Orthorhombic TaMoMn from first principles

This crystal was derived from TaVMn (Imma) by replacing V by Mo.

PBEsol: plane-wave DFT (VASP), gave the structure
SevenNet-l3i5: machine-learned potential, relaxed for itself
r2SCAN: meta-GGA DFT (VASP), at the PBEsol geometry
MVS: meta-GGA DFT (VASP), at the PBEsol geometry

Computing times, on virtual CPUs of a shared Intel Xeon server
Method | k-points | One run
PBEsol (VASP) | 11×11×11 | 2.7 min on 8 CPUs
r2SCAN (VASP) | 11×11×11 | 6.6 min on 12 CPUs
MVS (VASP) | 11×11×11 | 6.3 min on 12 CPUs
SevenNet-l3i5 | n/a | under 1 s on 1 CPU
One run is the wall time to compute the 6-atom cell from scratch, at fixed geometry with those k-points, plus any analysis of its bands, orbitals and charges, which differs between methods.

The formation energy's elemental references include antiferromagnetic fcc Mn. MVS is the meta-GGA “made very simple”, a forerunner of SCAN. The density of states is a broadened average over interpolated bands, and can be 20% or more from the value at the Fermi level itself. Bulk TaMoMn was computed with parallel spins. At its relaxed geometry under PBEsol, one antiparallel start ends about 40 meV per magnetic atom higher, and no other order was tried.

The crystal is orthorhombic (Imma). Its primitive cell in JSON:
{"lattice_angstrom": [[-2.5159, 2.5179, 3.4993], [2.5159, -2.5179, 3.4993], [2.5159, 2.5179, -3.4993]], "species": ["Mo", "Mo", "Mn", "Mn", "Ta", "Ta"], "fractional": [[0.5, 0.5, 0.5], [0.5, 0.0, 0.0], [0.0, 0.0, 0.0], [0.5, 0.0, 0.5], [0.8759, 0.6259, 0.25], [0.1241, 0.3741, 0.75]]}

Formation energy (eV/atom): PBEsol gives −0.059, SevenNet-l3i5 gives −0.176
Spin moment per atom (μB): PBEsol gives 0.38, r2SCAN gives 0.63, MVS gives 0.72
Volume per atom (Å³): PBEsol gives 14.78, SevenNet-l3i5 gives 15.34
Bulk modulus (GPa): SevenNet-l3i5 gives 210
Density of states at E_F (states/eV per atom): PBEsol gives 1.13, r2SCAN gives 0.75, MVS gives 0.70

It has no band gap in PBEsol, and the states at the Fermi level are mainly Mn d, Ta d and Mo d.

At 0 K, SevenNet-l3i5 finds no imaginary vibration in a supercell of 48 atoms.